Crystal record: Cs2YbBr3Cl (Immm)

Cs2YbBr3Cl was built from Cs2YbCl4 (I4/mmm) by replacing 75% of the Cl by Br in an ordered pattern.

Structure relaxed by r2SCAN in the program VASP. Relaxed separately: the hybrid HSE06 (VASP) and PBEsol (VASP).

Computing times, on virtual CPUs of a shared Intel Xeon server
Method | k-points | One run
r2SCAN (VASP) | 5×5×5 | 4.2 min on 1 CPU
PBEsol (VASP) | 5×5×5 | 1.9 min on 1 CPU
LAK (VASP) | 5×5×5 | 3.6 min on 2 CPUs
DD-r2SCANH (VASP) | 3×3×3 | 2.8 min on 8 CPUs
HSE06 (VASP) | 3×3×3 | 1.7 min on 16 CPUs
One run is the wall time to compute the 7-atom cell from scratch, at fixed geometry with those k-points, plus any analysis of its bands, orbitals and charges, which differs between methods. One run of DD-r2SCANH (VASP) leaves out the run for its permittivity. Semilocal runs correct the energies, forces and stresses of HSE06 (VASP) for a coarse k-mesh, and a single run's time leaves them out.

r2SCAN: The 4f electrons are frozen in the core as in Yb2+, so there are no 4f levels or moments. HSE06: The 4f electrons are frozen in the core as in Yb2+, so there are no 4f levels or moments. PBEsol: The 4f electrons are frozen in the core as in Yb2+, so there are no 4f levels or moments. r2SCAN (VASP): With the Yb_2 pseudopotential, volumes can be far from those in all-electron runs with the same functional: YbO's is 5% smaller and YbF2's over 10% smaller, while YbS's is 4% larger. HSE06 (VASP): With the Yb_2 pseudopotential, volumes can be far from those in all-electron runs with the same functional: YbO's is 5% smaller and YbF2's over 10% smaller, while YbS's is 4% larger. PBEsol (VASP): With the Yb_2 pseudopotential, volumes can be far from those in all-electron runs with the same functional: YbO's is 5% smaller and YbF2's over 10% smaller, while YbS's is 4% larger. The HSE06 k-mesh is coarse, which can put its gap about 0.05 eV off.

The crystal is orthorhombic (Immm). Its primitive cell in POSCAR format:
Cs2YbBr3Cl
1.0
0 -5.6107 0
-5.3332 0 0
2.6666 -2.8054 -9.0663
Br Cl Cs Yb
3 1 2 1
Direct
0.5 0 0
0.1579 0.8421 0.6843
0.8421 0.1579 0.3157
0 0.5 0
0.358 0.642 0.2841
0.642 0.358 0.7159
0 0 0

Yb has 4 Br at 2.81 to 2.86 and 2 Cl at 2.67 Å.

Property | r2SCAN | HSE06 | PBEsol
Band gap (eV) | 5.24 | 5.68 | 4.55
Volume per atom (Å³) | 38.76 | 39.67 | 37.39
Mean static permittivity | n/a | n/a | 8.1
Bulk modulus (GPa) | 19 | n/a | 19
Harmonic-mean electron mass (m_e) | 0.375 | 0.367 | 0.348
Mean electronic permittivity | n/a | n/a | 2.90

In r2SCAN the gap is indirect; the valence edge is mainly Br p; the conduction edge is mainly Br s, Cs s and Yb s. The hybrid DD-r2SCANH in the program VASP disagrees on the band gap, giving 7.44 eV.

At 0 K, PBEsol finds no imaginary vibration at the zone centre. Its r2SCAN energy of mixing from Cs2YbCl4 and Cs2YbBr4 in the I4/mmm structure is −12 meV/atom.